Crystal record: CaZrAs2O8 (C2/m)

CaZrAs2O8 was built from BaZrP2O8 (C2/m) by replacing Ba by Ca, then replacing P by As.

How was it computed?
r2SCAN: meta-GGA DFT (VASP), gave the structure
HSE06: hybrid DFT (VASP), relaxed for itself
PBEsol: plane-wave DFT (VASP), relaxed for itself

Computing times, on virtual CPUs of a shared Intel Xeon server
Method | k-points | One run
r2SCAN (VASP) | 6×6×4 | 4 min on 2 CPUs
PBEsol (VASP) | 6×6×4 | 2.8 min on 1 CPU
HSE06 (VASP) | 3×3×2 | 3.1 min on 16 CPUs
One run is the wall time to compute the 12-atom cell from scratch, at fixed geometry with those k-points, plus any analysis of its bands, orbitals and charges, which differs between methods. Semilocal runs correct the energies, forces and stresses of HSE06 (VASP) for a coarse k-mesh, and a single run's time leaves them out.

The HSE06 k-mesh is coarse, which can put its gap about 0.05 eV off.

Where are the atoms?
The crystal is monoclinic (C2/m). Its primitive cell in extended XYZ format, in Å:
12
Lattice="4.1967 -2.8142 0.1108 4.1967 2.8142 0.1108 -0.2252 0 7.2168" pbc="T T T"
O 1.882 0 4.038
O 6.286 0 3.4
O 2.082 0 6.879
O 6.087 0 0.56
O 4.331 -1.407 2.149
O 3.837 1.407 5.29
O 3.837 -1.407 5.29
O 4.331 1.407 2.149
As 2.859 0 5.42
As 5.309 0 2.019
Zr -0.113 0 3.608
Ca 0 0 0

Ca has 6 O at 2.33 to 2.48 Å; Zr has 6 O at 2.04 to 2.12 Å; As has 4 O at 1.65 to 1.72 Å.

What does the calculation predict?
Property | Method and value
Band gap (eV) | r2SCAN gives 3.64, HSE06 gives 4.99, PBEsol gives 2.91
Formation energy (eV/atom) | r2SCAN gives −2.384, HSE06 gives −2.284, PBEsol gives −2.218
Volume per atom (Å³) | r2SCAN gives 14.22, HSE06 gives 14.46, PBEsol gives 14.23
Mean static permittivity | PBEsol gives 15.8
Bulk modulus (GPa) | r2SCAN gives 60, PBEsol gives 56
Harmonic-mean electron mass (m_e) | r2SCAN gives 0.878, HSE06 gives 0.849, PBEsol gives 0.805

In r2SCAN the gap is indirect; the valence edge is mainly O p; the conduction edge is mainly Zr d. The hybrid M05 in the program VASP has no result, as it failed a test of convergence.

What is known of its stability?
At 0 K, PBEsol finds no imaginary vibration at the zone centre.